Computed properties of CuSn3O4 (P4mm)

This crystal was modelled from MgSn3O4 (P4mm; itself made from SnO by substitution) by replacing Mg by Cu.

Structure relaxed by rev-vdW-DF2 in the program VASP.

Computing times, on virtual CPUs of a shared server
Method | k-points | One run
rev-vdW-DF2 (VASP) | 9×9×4 | 2.6 min on 2 CPUs
One run is the wall time to compute the 8-atom cell from scratch, at fixed geometry with those k-points, plus any analysis of its bands, orbitals and charges, which differs between methods.

The density of states is a broadened average over interpolated bands, and can be 20% or more from the value at the Fermi level itself.

Formation energy (eV/atom): rev-vdW-DF2 gives −1.213
Volume per atom (Å³): rev-vdW-DF2 gives 16.74
Density of states at E_F (states/eV per atom): rev-vdW-DF2 gives 0.22

It has no band gap in rev-vdW-DF2, and the states at the Fermi level are mainly O p and Cu d.

{"space_group": "P4mm (No. 99)", "abc_angstrom": [3.844, 3.844, 9.059], "angles": [90, 90, 90], "sites": [["O", "2c", 0, 0.5, 0.9727], ["O", "2c", 0, 0.5, 0.5045], ["Cu", "1b", 0.5, 0.5, 0.9335], ["Sn", "1a", 0, 0, 0.0996], ["Sn", "1b", 0.5, 0.5, 0.3772], ["Sn", "1a", 0, 0, 0.6354]]}